Relaxed structures from a DFT study of Zn on B's site in BN (F-43m)

They can include metastable forms, forms that only their symmetry keeps from distorting, and reference structures, such as a clean host or a free molecule. Many lattices were held, and may come from another functional.

A supercell with the defect (31 B, 32 N and 1 Zn atoms, charge -1), relaxed in r2SCAN:
64
Lattice="0 7.2267 0 -7.2267 0 0 0 0 7.2267" pbc="T T T"
B -3.613 0 0
Zn 0 0 0
B -5.398 1.829 0.032
B -3.613 3.613 0
B 0 3.613 0
B -1.829 5.398 0.032
N -2.711 0.901 0.901
N -4.492 2.734 0.905
N -0.901 2.711 0.901
N -6.325 4.516 0.901
N -2.734 4.492 0.905
N -4.516 6.325 0.901
N -6.182 1.045 1.045
N -1.045 6.182 1.045
B -5.398 0.032 1.829
B -7.194 1.829 1.829
B -3.606 1.808 1.808
B -5.418 3.621 1.808
B -1.808 3.606 1.808
B -3.62 5.419 1.808
B -0.032 5.398 1.829
B -1.829 7.195 1.829
N -4.492 0.905 2.734
N -0.901 0.901 2.711
N -6.321 2.734 2.734
N -2.709 2.709 2.709
N -4.517 4.517 2.709
N -0.905 4.492 2.734
N -6.325 6.325 2.711
N -2.734 6.321 2.734
B -3.613 0 3.613
B 0 0 3.613
B -5.418 1.808 3.621
B -1.808 1.808 3.606
B -3.613 3.613 3.613
B 0 3.613 3.613
B -5.418 5.419 3.606
B -1.808 5.419 3.621
N -6.325 0.901 4.516
N -2.734 0.905 4.492
N -4.517 2.709 4.517
N -0.905 2.734 4.492
N -6.321 4.492 4.492
N -2.709 4.517 4.517
N -4.492 6.321 4.492
N -0.901 6.325 4.516
B -1.829 0.032 5.398
B -3.62 1.808 5.419
B -0.032 1.829 5.398
B -5.418 3.606 5.419
B -1.808 3.621 5.419
B -7.194 5.398 5.398
B -3.606 5.419 5.419
B -5.398 7.194 5.398
N -1.045 1.045 6.182
N -6.181 6.182 6.182
N -4.516 0.901 6.325
N -6.325 2.711 6.325
N -2.734 2.734 6.321
N -4.492 4.492 6.321
N -0.901 4.516 6.325
N -2.711 6.325 6.325
B -1.829 1.829 7.194
B -5.398 5.398 7.194

A supercell with the defect (107 B, 108 N and 1 Zn atoms, charge -1), relaxed in r2SCAN:
216
Lattice="0 10.84 0 -10.84 0 0 0 0 10.84" pbc="T T T"
B -7.229 0 0
B -3.611 0 0
Zn 0 0 0
B -9.007 1.833 0.034
B -5.42 1.808 0
B -7.214 3.626 0.005
B 0 3.611 0
B -9.032 5.42 0
B -5.42 5.42 0
B -1.808 5.42 0
B -3.626 7.214 0.005
B 0 7.229 0
B -5.42 9.032 0
B -1.832 9.008 0.034
N -6.32 0.906 0.906
N -2.715 0.901 0.901
N -8.094 2.746 0.91
N -4.519 2.713 0.904
N -0.901 2.715 0.901
N -9.934 4.52 0.906
N -6.315 4.525 0.905
N -2.714 4.519 0.904
N -8.127 6.321 0.904
N -4.525 6.315 0.905
N -0.906 6.32 0.906
N -9.939 8.125 0.901
N -6.321 8.126 0.904
N -2.747 8.094 0.91
N -8.125 9.939 0.901
N -4.52 9.934 0.906
N -9.79 1.05 1.05
N -1.05 9.79 1.05
B -9.007 0.034 1.833
B -5.42 0 1.808
B -10.806 1.833 1.833
B -7.214 1.816 1.816
B -3.61 1.803 1.803
B -9.024 3.626 1.816
B -5.417 3.616 1.808
B -1.803 3.61 1.803
B -7.224 5.423 1.808
B -3.616 5.417 1.808
B 0 5.42 1.808
B -9.037 7.23 1.803
B -5.423 7.224 1.808
B -1.816 7.214 1.816
B -7.23 9.037 1.803
B -3.626 9.024 1.816
B -0.034 9.008 1.832
B -1.832 10.807 1.832
N -8.094 0.909 2.747
N -4.519 0.904 2.714
N -0.901 0.901 2.715
N -9.931 2.746 2.747
N -6.315 2.717 2.717
N -2.709 2.709 2.709
N -8.123 4.525 2.717
N -4.516 4.516 2.712
N -0.904 4.519 2.714
N -9.936 6.321 2.714
N -6.324 6.324 2.712
N -2.717 6.315 2.717
N -8.131 8.131 2.709
N -4.525 8.123 2.717
N -0.91 8.094 2.747
N -9.939 9.939 2.715
N -6.321 9.936 2.714
N -2.747 9.93 2.747
B -7.214 0.005 3.626
B 0 0 3.611
B -9.024 1.816 3.626
B -5.417 1.808 3.616
B -1.803 1.803 3.61
B -10.835 3.626 3.626
B -7.223 3.617 3.617
B -3.612 3.612 3.612
B -9.032 5.423 3.616
B -5.42 5.42 3.614
B -1.808 5.417 3.616
B -7.228 7.228 3.612
B -3.617 7.223 3.617
B -0.005 7.214 3.626
B -9.037 9.037 3.61
B -5.423 9.032 3.616
B -1.816 9.024 3.626
B -3.626 10.835 3.626
N -9.934 0.906 4.52
N -6.315 0.905 4.525
N -2.714 0.904 4.519
N -8.123 2.717 4.525
N -4.516 2.712 4.516
N -0.904 2.713 4.519
N -9.935 4.525 4.525
N -6.321 4.519 4.519
N -2.712 4.516 4.516
N -8.128 6.324 4.516
N -4.519 6.321 4.519
N -0.905 6.315 4.525
N -9.936 8.126 4.519
N -6.324 8.128 4.516
N -2.717 8.123 4.525
N -8.127 9.936 4.519
N -4.525 9.935 4.525
N -0.906 9.934 4.52
B -9.032 0 5.42
B -5.42 0 5.42
B -1.808 0 5.42
B -7.224 1.808 5.423
B -3.616 1.808 5.417
B 0 1.808 5.42
B -9.032 3.616 5.423
B -5.42 3.614 5.42
B -1.808 3.616 5.417
B -7.226 5.42 5.42
B -3.614 5.42 5.42
B 0 5.42 5.42
B -9.032 7.224 5.417
B -5.42 7.226 5.42
B -1.808 7.224 5.423
B -7.224 9.032 5.417
B -3.616 9.032 5.423
B 0 9.032 5.42
N -8.127 0.904 6.321
N -4.525 0.905 6.315
N -0.906 0.906 6.32
N -9.936 2.713 6.321
N -6.324 2.712 6.324
N -2.717 2.717 6.315
N -8.128 4.516 6.324
N -4.519 4.519 6.321
N -0.905 4.525 6.315
N -9.935 6.315 6.315
N -6.321 6.321 6.321
N -2.712 6.324 6.324
N -8.123 8.123 6.315
N -4.516 8.128 6.324
N -0.904 8.126 6.321
N -9.934 9.934 6.32
N -6.315 9.935 6.315
N -2.714 9.936 6.321
B -3.626 0.005 7.214
B 0 0 7.229
B -9.037 1.803 7.23
B -5.423 1.808 7.224
B -1.816 1.816 7.214
B -7.228 3.612 7.228
B -3.617 3.617 7.223
B -0.005 3.626 7.214
B -9.032 5.417 7.224
B -5.42 5.42 7.226
B -1.808 5.423 7.224
B -10.835 7.214 7.214
B -7.223 7.223 7.223
B -3.612 7.228 7.228
B -9.024 9.024 7.214
B -5.417 9.032 7.224
B -1.803 9.037 7.23
B -7.214 10.835 7.214
N -9.939 0.901 8.125
N -6.321 0.904 8.127
N -2.747 0.909 8.094
N -8.131 2.709 8.131
N -4.525 2.717 8.123
N -0.91 2.746 8.094
N -9.936 4.519 8.127
N -6.324 4.516 8.128
N -2.717 4.525 8.123
N -8.123 6.315 8.123
N -4.516 6.324 8.128
N -0.904 6.321 8.127
N -9.931 8.093 8.094
N -6.315 8.123 8.123
N -2.709 8.131 8.131
N -8.094 9.93 8.094
N -4.519 9.936 8.127
N -0.901 9.939 8.125
B -5.42 0 9.032
B -1.833 0.034 9.007
B -7.23 1.803 9.037
B -3.626 1.816 9.024
B -0.034 1.833 9.007
B -9.037 3.61 9.037
B -5.423 3.616 9.032
B -1.816 3.626 9.024
B -7.224 5.417 9.032
B -3.616 5.423 9.032
B 0 5.42 9.032
B -9.024 7.214 9.024
B -5.417 7.224 9.032
B -1.803 7.23 9.037
B -10.806 9.007 9.007
B -7.214 9.024 9.024
B -3.61 9.037 9.037
B -9.007 10.806 9.007
N -1.05 1.05 9.79
N -9.79 9.79 9.79
N -8.125 0.901 9.939
N -4.52 0.906 9.934
N -9.939 2.715 9.939
N -6.321 2.713 9.936
N -2.747 2.746 9.931
N -8.127 4.519 9.936
N -4.525 4.525 9.935
N -0.906 4.52 9.934
N -9.934 6.32 9.934
N -6.315 6.315 9.935
N -2.714 6.321 9.936
N -8.094 8.093 9.931
N -4.519 8.126 9.936
N -0.901 8.125 9.939
N -6.32 9.934 9.934
N -2.715 9.939 9.939
B -1.833 1.833 10.806
B -3.626 3.626 10.835
B -7.214 7.214 10.835
B -9.007 9.007 10.806

A supercell with the defect (31 B, 32 N and 1 Zn atoms, charge -1), relaxed in HSE06 with r2SCAN's correction to the forces for the k-mesh:
64
Lattice="0 7.1949 0 -7.1949 0 0 0 0 7.1949" pbc="T T T"
B -5.372 1.823 0.03
B -1.821 5.374 0.03
N -2.7 0.897 0.899
N -4.473 2.722 0.902
N -0.899 2.698 0.899
N -6.298 4.495 0.899
N -2.724 4.471 0.902
N -4.497 6.296 0.899
N -6.153 1.042 1.044
N -1.044 6.151 1.044
B -5.372 0.032 1.821
B -7.163 1.823 1.821
B -3.59 1.801 1.799
B -5.394 3.605 1.799
B -1.799 3.592 1.799
B -3.603 5.396 1.799
B -0.03 5.374 1.821
B -1.821 7.165 1.821
N -4.473 0.9 2.724
N -0.899 0.897 2.7
N -6.294 2.722 2.724
N -2.699 2.697 2.699
N -4.498 4.496 2.699
N -0.902 4.471 2.724
N -6.298 6.296 2.7
N -2.724 6.292 2.724
B -7.194 0.001 3.597
B -3.596 0.001 3.596
B -5.394 1.801 3.603
B -1.799 1.801 3.59
B -7.194 3.598 3.596
B -3.596 3.598 3.596
B -5.394 5.396 3.59
B -1.799 5.396 3.603
N -6.298 0.897 4.497
N -2.724 0.9 4.473
N -4.498 2.697 4.498
N -0.902 2.722 4.473
N -6.294 4.471 4.473
N -2.699 4.496 4.498
N -4.473 6.293 4.473
N -0.898 6.296 4.497
B -1.821 0.032 5.372
B -3.603 1.801 5.394
B -0.03 1.823 5.372
B -5.394 3.592 5.394
B -1.799 3.605 5.394
B -7.163 5.374 5.372
B -3.59 5.396 5.394
B -5.372 7.165 5.372
N -1.044 1.042 6.153
N -6.153 6.151 6.153
N -4.497 0.897 6.298
N -6.298 2.698 6.298
N -2.724 2.722 6.294
N -4.473 4.471 6.294
N -0.899 4.495 6.298
N -2.7 6.296 6.298
Zn -7.194 0.001 7.193
B -3.597 0.001 7.194
B -1.821 1.823 7.163
B -7.194 3.598 7.194
B -3.596 3.598 7.194
B -5.372 5.374 7.163

A supercell with the defect (31 B, 32 N and 1 Zn atoms, charge -1), relaxed in PBEsol with r2SCAN's correction to the forces for the k-mesh:
64
Lattice="0 7.2134 0 -7.2134 0 0 0 0 7.2134" pbc="T T T"
B -5.387 1.827 0.028
B -1.825 5.389 0.028
N -2.707 0.899 0.901
N -4.485 2.728 0.905
N -0.901 2.705 0.901
N -6.314 4.506 0.901
N -2.73 4.483 0.905
N -4.508 6.312 0.901
N -6.171 1.042 1.044
N -1.045 6.169 1.045
B -5.386 0.03 1.825
B -7.183 1.827 1.825
B -3.599 1.806 1.804
B -5.408 3.614 1.804
B -1.804 3.601 1.804
B -3.612 5.41 1.804
B -0.028 5.389 1.825
B -1.825 7.185 1.825
N -4.485 0.903 2.73
N -0.901 0.899 2.707
N -6.311 2.728 2.73
N -2.706 2.704 2.706
N -4.51 4.508 2.706
N -0.905 4.483 2.73
N -6.314 6.312 2.707
N -2.73 6.309 2.73
B -7.212 0.001 3.606
B -3.606 0.001 3.606
B -5.408 1.806 3.612
B -1.804 1.806 3.599
B -7.212 3.608 3.606
B -3.606 3.608 3.606
B -5.408 5.41 3.599
B -1.804 5.41 3.612
N -6.314 0.899 4.509
N -2.73 0.903 4.485
N -4.51 2.704 4.51
N -0.905 2.728 4.485
N -6.311 4.483 4.485
N -2.706 4.508 4.51
N -4.485 6.309 4.485
N -0.901 6.312 4.509
B -1.825 0.03 5.386
B -3.612 1.806 5.408
B -0.028 1.827 5.386
B -5.408 3.601 5.408
B -1.804 3.614 5.408
B -7.183 5.388 5.386
B -3.599 5.41 5.408
B -5.386 7.185 5.386
N -1.044 1.043 6.171
N -6.171 6.169 6.171
N -4.509 0.899 6.314
N -6.314 2.705 6.314
N -2.73 2.728 6.311
N -4.485 4.483 6.311
N -0.901 4.506 6.314
N -2.707 6.312 6.314
Zn -7.213 0.001 7.212
B -3.606 0.001 7.212
B -1.825 1.827 7.183
B -7.212 3.608 7.212
B -3.606 3.608 7.212
B -5.386 5.388 7.183
